Cubic Pa2SO3 from first principles

This crystal was derived from PaO2 (Fm-3m) by replacing 25% of the O by S in an ordered pattern.

Method
We optimised the atoms and lattice with plane-wave PBEsol, keeping the symmetry. For comparison we relaxed it with the machine-learned potential MACE-MPA-0.

Computing times, on virtual CPUs of a shared Intel Xeon (Granite Rapids) server
Method | k-points | One run
PBEsol | 6×6×6 | 40 s on 1 CPU
HSE06 | 3×3×3 | 1.7 min on 2 CPUs
MACE-MPA-0 | n/a | under 1 s on 1 CPU
One run is the wall time to compute the 12-atom cell from scratch, at fixed geometry with those k-points, plus any analysis of its bands, orbitals and charges, which differs between methods.

A machine-learned potential finds that this structure, once disturbed, distorts and gains at least 272 meV per atom. The formation energy's elemental references include the S8 molecule. The density of states is a broadened average over interpolated bands, and can be 20% or more from the value at the Fermi level itself.

Properties
Formation energy (eV/atom): PBEsol gives −2.702, MACE-MPA-0 gives −2.838
Volume per atom (Å³): PBEsol gives 15.36, MACE-MPA-0 gives 15.89
Density of states within 0.4 eV of E_F (states/eV per atom): PBEsol gives 1.24

It has no band gap in PBEsol, and the states at the Fermi level are mainly Pa f.

Stability
At 0 K, PBEsol finds it unstable against strain.

Structure
The crystal is cubic (Pn-3m). Its primitive cell in extended XYZ format, in Å:
12
Lattice="5.6907 0 0 0 -5.6907 0 0 0 -5.6907" pbc="T T T"
S 4.268 -1.423 -1.423
S 1.423 -4.268 -4.268
O 4.268 -4.268 -4.268
O 1.423 -1.423 -4.268
O 1.423 -4.268 -1.423
O 1.423 -1.423 -1.423
O 4.268 -4.268 -1.423
O 4.268 -1.423 -4.268
Pa 0 0 0
Pa 0 -2.845 -2.845
Pa 2.845 0 -2.845
Pa 2.845 -2.845 0